Relaxed structures: TiSiGe

One point defect at a time was put into TiSiGe: Si vacancy; Ti-on-Si antisite. The perfect cell has 24 atoms. Its lattice was held, and the atoms relaxed.

A neutral Si vacancy in TiSiGe (P2/c), 24-atom cell, relaxed in PBEsol:
23
Lattice="0.2132 -5.9973 4.8729 -0.2132 5.9973 4.8729 -6.007 -0.0324 -4.8729" pbc="T T T"
Ti -5.981 -0.005 -2.42
Si -3.942 -1.035 -1.221
Ti -2.872 -2.992 0.034
Ge -4.976 1.039 0.089
Ge -4.924 -2.041 1.236
Ti -2.99 -0.03 1.237
Ge -1.133 1.978 1.218
Ge -5.076 3.917 1.316
Si -3.83 -4.016 2.454
Si -1.967 -2.007 2.452
Si -2.276 3.884 2.456
Si -1.884 -5.049 3.644
Ti 0.078 -2.973 3.642
Si -3.934 -0.988 3.612
Si -2.113 0.991 3.589
Ti -0.129 2.995 3.631
Ge -4.918 1.027 4.7
Ti -2.883 -2.992 4.804
Ge -0.997 -0.956 4.84
Ge -1.149 5.003 4.882
Ti -3.01 -0.029 6.116
Ge -1.082 1.99 6.134
Ti -0.058 -0.057 7.319

A neutral Ti-on-Si antisite in TiSiGe (P2/c), 24-atom cell, relaxed in PBEsol:
24
Lattice="0.2132 -5.9973 4.8729 -0.2132 5.9973 4.8729 -6.007 -0.0324 -4.8729" pbc="T T T"
Ti -5.955 0.022 -2.421
Si -3.945 -1.074 -1.235
Ti -6.09 2.97 -1.237
Ge -4.948 0.978 0.012
Ge -4.905 -2.05 1.225
Ti -2.948 -0.085 1.192
Ge -1.172 1.979 1.238
Ge -5.116 4.004 1.28
Ti -4.137 1.895 2.437
Si -3.805 -3.992 2.454
Si -1.971 -2.019 2.457
Si -2.233 3.932 2.458
Si -3.929 -0.922 3.591
Si -2.038 0.975 3.599
Si -1.892 -5.029 3.651
Ti 0.04 -2.943 3.686
Ti -2.909 -2.959 4.813
Ge -5.014 1.028 4.824
Ge -1.004 -0.954 4.854
Ti -3.059 2.971 4.9
Ge -1.154 4.981 4.862
Ti -3.001 0.007 6.113
Ge -1.024 1.993 6.15
Ti -0.09 -0.1 7.321
